Crystal record: ZnPtTe2 (Pmma)

ZnPtTe2 was modelled from MnPtTe2 (Pmma; itself made from MnTe by substitution) by replacing Mn by Zn.

PBEsol: plane-wave DFT, gave the structure
PET-OMat-S: machine-learned potential, relaxed for itself
r2SCAN: meta-GGA DFT, relaxed for itself

Computing times, on virtual CPUs of a shared Intel Xeon (Granite Rapids) server
Method | k-points | One run
PBEsol | 7×9×5 | 1.9 min on 1 CPU
r2SCAN | 7×9×5 | 2.4 min on 1 CPU
HSE03 | 4×5×3 | 1.9 min on 4 CPUs
PET-OMat-S | n/a | under 1 s on 1 CPU
One run is the wall time to compute the 8-atom cell from scratch, at fixed geometry with those k-points, plus any analysis of its bands, orbitals and charges, which differs between methods.

A machine-learned potential finds that this structure, once disturbed, distorts and gains at least 29 meV per atom. The density of states is a broadened average over interpolated bands, and can be 20% or more from the value at the Fermi level itself. PBEsol: This metal's shear constants change too much with the k-mesh or smearing to give.

data_ZnPtTe2
_symmetry_space_group_name_H-M 'Pmma'
_symmetry_Int_Tables_number 51
_cell_length_a 5.827
_cell_length_b 4.257
_cell_length_c 7.127
_cell_angle_alpha 90
_cell_angle_beta 90
_cell_angle_gamma 90
loop_
_atom_site_label
_atom_site_fract_x
_atom_site_fract_y
_atom_site_fract_z
Zn1 0 0.5 0.5
Te1 0.25 0 0.6756
Te2 0.25 0.5 0.1568
Pt1 0 0 0

Property | Method and value
Formation energy (eV/atom) | PBEsol gives −0.139, PET-OMat-S gives −0.164, r2SCAN gives −0.157
Volume per atom (Å³) | PBEsol gives 22.10, PET-OMat-S gives 23.21, r2SCAN gives 22.78
Bulk modulus (GPa) | PBEsol gives 86
Density of states at E_F (states/eV per atom) | PBEsol gives 0.49, r2SCAN gives 0.39
Highest phonon at Γ (cm⁻¹) | PBEsol gives 166, PET-OMat-S gives 154, r2SCAN gives 154

It has no band gap in PBEsol, and the states at the Fermi level are mainly Te p and Pt d.

At 0 K, PBEsol finds no imaginary vibration at the zone centre, though PET-OMat-S finds almost no stiffness against one strain.